Relaxed structures: MgMoN2

In MgMoN2, one Mo atom in 8 was replaced by Sr, Gd or Lu. All runs used one cell of 32 atoms, in which the atoms and the lattice relaxed.

Sr substituting for Mo in MgMoN2 (P63/mmc), 1 in 8, spin-polarized, relaxed in PBEsol:
{"group": "P-6m2", "cell": {"a": 5.942, "c": 10.479}, "sites": [["Mg", "2h", "1/3", "2/3", 0.2559], ["Mg", "6n", 0.3355, 0.1677, 0.2468], ["Mo", "1f", "2/3", "1/3", 0.5], ["Mo", "3j", 0.0145, 0.5073, 0], ["Mo", "3k", 0.1663, 0.3325, 0.5], ["N", "2g", 0, 0, 0.3789], ["N", "2i", "2/3", "1/3", 0.1188], ["N", "6n", 0.1821, 0.3642, 0.1268], ["N", "6n", 0.5012, 0.0024, 0.3803], ["Sr", "1a", 0, 0, 0]]}

Gd substituting for Mo in MgMoN2 (P63/mmc), 1 in 8, spin-polarized, relaxed in PBEsol:
{"group": "P-6m2", "cell": {"a": 5.915, "c": 10.486}, "sites": [["Gd", "1a", 0, 0, 0], ["Mg", "2h", "1/3", "2/3", 0.2525], ["Mg", "6n", 0.3348, 0.1674, 0.2475], ["Mo", "1f", "2/3", "1/3", 0.5], ["Mo", "3j", 0.0088, 0.5044, 0], ["Mo", "3k", 0.1663, 0.3327, 0.5], ["N", "2g", 0, 0, 0.3794], ["N", "2i", "2/3", "1/3", 0.1196], ["N", "6n", 0.1775, 0.355, 0.1259], ["N", "6n", 0.5008, 0.0017, 0.3802]]}

Lu substituting for Mo in MgMoN2 (P63/mmc), 1 in 8, spin-polarized, relaxed in PBEsol:
{"group": "P-6m2", "cell": {"a": 5.889, "c": 10.467}, "sites": [["Lu", "1a", 0, 0, 0], ["Mg", "2h", "1/3", "2/3", 0.2503], ["Mg", "6n", 0.3339, 0.1669, 0.2466], ["Mo", "1f", "2/3", "1/3", 0.5], ["Mo", "3j", 0.0071, 0.5036, 0], ["Mo", "3k", 0.1664, 0.3328, 0.5], ["N", "2g", 0, 0, 0.3795], ["N", "2i", "2/3", "1/3", 0.1202], ["N", "6n", 0.1745, 0.3491, 0.1244], ["N", "6n", 0.5007, 0.0013, 0.38]]}
